Relaxed structures: Ge2SeTe

In Ge2SeTe, every Ge atom was replaced by Cd, Sn or Pb. Each began in the structure of Ge2SeTe, and the atoms and the lattice relaxed within its symmetry.

Cd2SeTe (Cm), unstable to distortion according to a learned potential, relaxed in r2SCAN (VASP):
{"group": "Cm", "cell": {"a": 13.893, "b": 4.162, "c": 11.84, "beta": 114.82}, "sites": [["Cd", "2a", 0.0103, 0, 0.0031], ["Cd", "2a", 0.0222, 0, 0.5244], ["Cd", "2a", 0.1563, 0.5, 0.8333], ["Cd", "2a", 0.1683, 0.5, 0.3524], ["Cd", "2a", 0.3403, 0, 0.6813], ["Cd", "2a", 0.3596, 0, 0.1935], ["Se", "2a", 0.0019, 0, 0.7483], ["Se", "2a", 0.0159, 0, 0.2897], ["Se", "2a", 0.1821, 0.5, 0.6145], ["Te", "2a", 0.1745, 0.5, 0.0911], ["Te", "2a", 0.3355, 0, 0.4286], ["Te", "2a", 0.3475, 0, 0.9396]]}

Cd2SeTe (Cm), unstable to distortion according to a learned potential, relaxed in PBEsol (GPAW):
{"group": "Cm", "cell": {"a": 13.705, "b": 4.071, "c": 11.674, "beta": 115.02}, "sites": [["Cd", "2a", 0.0099, 0, 0.0076], ["Cd", "2a", 0.0224, 0, 0.5236], ["Cd", "2a", 0.1571, 0.5, 0.8337], ["Cd", "2a", 0.168, 0.5, 0.353], ["Cd", "2a", 0.3417, 0, 0.6824], ["Cd", "2a", 0.3582, 0, 0.1923], ["Se", "2a", 0.0038, 0, 0.7527], ["Se", "2a", 0.0143, 0, 0.2829], ["Se", "2a", 0.1803, 0.5, 0.6087], ["Te", "2a", 0.176, 0.5, 0.0958], ["Te", "2a", 0.3391, 0, 0.4319], ["Te", "2a", 0.3437, 0, 0.9352]]}

Sn2SeTe (Cm), relaxed in r2SCAN (VASP):
{"group": "Cm", "cell": {"a": 15.043, "b": 4.372, "c": 12.595, "beta": 117.59}, "sites": [["Se", "2a", 0.008, 0, 0.2263], ["Se", "2a", 0.3282, 0, 0.4], ["Se", "2a", 0.4963, 0.5, 0.7208], ["Sn", "2a", 0.1406, 0.5, 0.8063], ["Sn", "2a", 0.1503, 0.5, 0.3119], ["Sn", "2a", 0.3196, 0, 0.6521], ["Sn", "2a", 0.3283, 0, 0.1699], ["Sn", "2a", 0.4716, 0.5, 0.4881], ["Sn", "2a", 0.4855, 0.5, 0.996], ["Te", "2a", 0.1606, 0.5, 0.5618], ["Te", "2a", 0.1714, 0.5, 0.0675], ["Te", "2a", 0.3253, 0, 0.8993]]}

Sn2SeTe (Cm), relaxed in PBEsol (GPAW):
{"group": "Cm", "cell": {"a": 14.358, "b": 4.323, "c": 12.283, "beta": 115.68}, "sites": [["Se", "2a", 0.3199, 0, 0.3953], ["Se", "2a", 0.4869, 0.5, 0.7241], ["Se", "2a", 0.4993, 0.5, 0.23], ["Sn", "2a", 0.1455, 0.5, 0.8106], ["Sn", "2a", 0.1578, 0.5, 0.3171], ["Sn", "2a", 0.3286, 0, 0.6494], ["Sn", "2a", 0.3377, 0, 0.1675], ["Sn", "2a", 0.4787, 0.5, 0.4862], ["Sn", "2a", 0.4914, 0.5, 0.9947], ["Te", "2a", 0.154, 0.5, 0.5623], ["Te", "2a", 0.1664, 0.5, 0.0677], ["Te", "2a", 0.3194, 0, 0.8955]]}

Pb2SeTe (Cm), relaxed in r2SCAN (VASP):
{"group": "Cm", "cell": {"a": 14.942, "b": 4.493, "c": 12.83, "beta": 115.64}, "sites": [["Pb", "2a", 0.1461, 0.5, 0.8105], ["Pb", "2a", 0.1573, 0.5, 0.3168], ["Pb", "2a", 0.329, 0, 0.6511], ["Pb", "2a", 0.3365, 0, 0.1683], ["Pb", "2a", 0.4794, 0.5, 0.4882], ["Pb", "2a", 0.4909, 0.5, 0.9973], ["Se", "2a", 0.3211, 0, 0.3944], ["Se", "2a", 0.4872, 0.5, 0.7221], ["Se", "2a", 0.498, 0.5, 0.2294], ["Te", "2a", 0.1545, 0.5, 0.5612], ["Te", "2a", 0.1653, 0.5, 0.0663], ["Te", "2a", 0.3204, 0, 0.8944]]}

Pb2SeTe (Cm), relaxed in PBEsol (GPAW):
{"group": "Cm", "cell": {"a": 14.701, "b": 4.425, "c": 12.567, "beta": 115.45}, "sites": [["Pb", "2a", 0.1453, 0.5, 0.8102], ["Pb", "2a", 0.1579, 0.5, 0.3167], ["Pb", "2a", 0.3293, 0, 0.6484], ["Pb", "2a", 0.3381, 0, 0.1653], ["Pb", "2a", 0.4797, 0.5, 0.4836], ["Pb", "2a", 0.4911, 0.5, 0.9912], ["Se", "2a", 0.3206, 0, 0.3967], ["Se", "2a", 0.4868, 0.5, 0.7272], ["Se", "2a", 0.4979, 0.5, 0.2327], ["Te", "2a", 0.1541, 0.5, 0.5634], ["Te", "2a", 0.1652, 0.5, 0.0682], ["Te", "2a", 0.3195, 0, 0.8964]]}

Sn2SeTe (Cm), held on the lattice of Ge2SeTe, relaxed in r2SCAN (VASP):
{"group": "Cm", "cell": {"a": 13.648, "b": 4.06, "c": 11.977, "beta": 109.72}, "sites": [["Se", "2a", 0.0001, 0, 0.7499], ["Se", "2a", 0.0093, 0, 0.2542], ["Se", "2a", 0.1819, 0.5, 0.6143], ["Sn", "2a", 0.0118, 0, 0.0171], ["Sn", "2a", 0.0222, 0, 0.5232], ["Sn", "2a", 0.1618, 0.5, 0.8422], ["Sn", "2a", 0.1675, 0.5, 0.3566], ["Sn", "2a", 0.3425, 0, 0.6825], ["Sn", "2a", 0.3549, 0, 0.1879], ["Te", "2a", 0.1827, 0.5, 0.1119], ["Te", "2a", 0.3354, 0, 0.9281], ["Te", "2a", 0.3441, 0, 0.432]]}

Sn2SeTe (Cm), held on the lattice of Ge2SeTe, relaxed in PBEsol (GPAW):
{"group": "Cm", "cell": {"a": 13.412, "b": 4.043, "c": 11.619, "beta": 113.79}, "sites": [["Se", "2a", 0.0144, 0, 0.2672], ["Se", "2a", 0.1818, 0.5, 0.6061], ["Se", "2a", 0.4991, 0.5, 0.7613], ["Sn", "2a", 0.008, 0, 0.015], ["Sn", "2a", 0.022, 0, 0.5224], ["Sn", "2a", 0.1585, 0.5, 0.8377], ["Sn", "2a", 0.1712, 0.5, 0.356], ["Sn", "2a", 0.3409, 0, 0.681], ["Sn", "2a", 0.3569, 0, 0.1878], ["Te", "2a", 0.1825, 0.5, 0.1056], ["Te", "2a", 0.3323, 0, 0.9269], ["Te", "2a", 0.347, 0, 0.4328]]}
